Monoclinic Lu2Co3Si5 from first principles

The starting structure is Materials Project mp-15826.

Method
VASP relaxed the atoms and the lattice in PBE, with PBE PAW potentials (Si, Co, Lu_3), a 520 eV cutoff, Gaussian smearing of 0.1 eV and 4×4×6 k-points along the computed cell's own vectors. The spins are collinear and spin–orbit coupling is left out, so no moment has an orbital part. An atom's moment is the part within a sphere round it, so the atoms' moments needn't add up to the cell's. In a test, a search of spin orders like the one below ended with antiparallel spins for three in four known antiferromagnets, and with parallel ones for seven in eight ferromagnets.

Computing times, on virtual CPUs of a shared server
Method | k-points | Work | Runs | Total CPU time
PBE (VASP) | 4×4×6 | 1 cell of 20 atoms, relaxed | 4 | 5.6 h
A total includes any relaxation, mostly from another method's geometry, and further runs for band edges, spin states, other properties or references, whose cells and meshes can differ.

The PBE formation energy is against the pure elements, each relaxed by the same method, and has no fitted corrections. In a test on known compounds, such values lay typically 0.05 eV per atom from measured enthalpies, and over 0.18 in one case of ten. It doesn't show whether the crystal is stable against other compounds.

Structure
The crystal is monoclinic (C2/c). Its 20-atom cell in extended XYZ format, in Å:
20
Lattice="5.3143 -5.6669 0.0027 5.3143 5.6669 0.0027 -2.5834 0 4.7741" pbc="T T T"
Si 4.668 3.092 1.196
Si 3.377 -3.092 3.583
Si 4.668 0.134 1.196
Si 3.377 -0.134 3.583
Si 4.668 -3.262 1.196
Si 3.377 3.262 3.583
Si 8.006 -1.108 1.593
Si 6.714 1.108 3.98
Si 0.039 1.108 3.186
Si 1.331 -1.108 0.799
Co 3.377 5.633 3.583
Co 2.01 1.581 4.175
Co 3.302 -1.581 1.788
Co 6.035 -1.581 0.604
Co 4.668 -5.633 1.196
Co 4.743 1.581 2.991
Lu 0.868 -1.562 3.653
Lu 5.885 -1.562 3.513
Lu 7.177 1.562 1.126
Lu 2.16 1.562 1.266

Spin moments in μB, in the same order of atoms:
PBE: 0.00 0.00 0.00 0.00 0.00 0.00 0.00 0.00 0.00 0.00 0.29 0.02 0.02 0.02 0.29 0.02 0.00 0.00 0.00 0.00

Results
Net spin moment of the 20-atom cell: PBE gives 0.61 μB
Formation energy: PBE gives −0.759 eV/atom
Volume: PBE gives 14.38 Å³ per atom

In PBE the state given has parallel spins, and no gap or one of under 0.1 eV. Its spins started with sizes of 2.5 μB on Co. The crystal was first relaxed from a start with parallel spins, and two other patterns of signs were then tried at that geometry. The first state is the one given. The nearest other had no atom with a moment of 0.1 μB or more, with a net moment of 0.00 μB for this cell, and lay 3 meV per atom of Co above it. So small a difference leaves the true order open. The relaxation kept the symmetry of the atoms and their starting spins. Any distortions of under 0.02 Å were then averaged out.